Tetragonal LaAg2GaS4 from first principles

LaAg2GaS4 was built from ScAg2GaS4 (I-4) by replacing Sc by La.

Structure relaxed by HSE06 in our DFT code. Relaxed separately: r2SCAN (our DFT code) and the machine-learned potential MACE-MPA-0.

Computing times, on virtual CPUs of a shared AMD EPYC server
Method | k-points | One run
HSE06 (our DFT code) | 4×4×4 | 69 s on 2 CPUs
r2SCAN (our DFT code) | 6×6×6 | 61 s on 1 CPU
r2SCAN+D3(BJ)-ATM (our DFT code) | 6×6×6 | 35 s on 1 CPU
MS-B86bl (VASP) | 6×6×6 | not given
HSE12s (our DFT code) | 3×3×3 | 55 s on 1 CPU
MACE-MPA-0 | n/a | under 1 s on 1 CPU
One run is the wall time to compute the 8-atom cell from scratch, at fixed geometry with those k-points, plus any analysis of its bands, orbitals and charges, which differs between methods. Semilocal runs correct the energies, forces and stresses of HSE06 (our DFT code) and HSE12s (our DFT code) for a coarse k-mesh, and a single run's time leaves them out.

The formation energy's elemental references include the S8 molecule.

The crystal is tetragonal (I-4). Its primitive cell in JSON:
{"lattice_angstrom": [[-2.9175, 2.9175, 5.9784], [2.9175, -2.9175, 5.9784], [2.9175, 2.9175, -5.9784]], "species": ["S", "S", "S", "S", "La", "Ga", "Ag", "Ag"], "fractional": [[0.399, 0.9278, 0.0466], [0.0722, 0.1188, 0.4712], [0.8812, 0.3524, 0.9534], [0.6476, 0.601, 0.5288], [0.5, 0.5, 0.0], [0.75, 0.25, 0.5], [0.0, 0.0, 0.0], [0.25, 0.75, 0.5]]}

La has 4 S at 2.76 Å; Ga has 4 S at 2.29 Å; Ag has 4 S at 2.57 to 2.61 Å.

At 0 K, HSE06 finds no imaginary vibration at the zone centre, though PBEsol in our DFT code finds almost no stiffness against one strain.

Property | HSE06 | r2SCAN | MACE-MPA-0
Band gap (eV) | 2.61 | 1.92 | n/a
Formation energy (eV/atom) | −1.006 | −1.021 | −0.847
Volume per atom (Å³) | 25.44 | 25.13 | 25.63
Bulk modulus (GPa) | n/a | n/a | 46
Harmonic-mean electron mass (m_e) | n/a | 0.354 | n/a
Harmonic-mean hole mass (m_e) | n/a | 1.70 | n/a

In HSE06 the gap is indirect.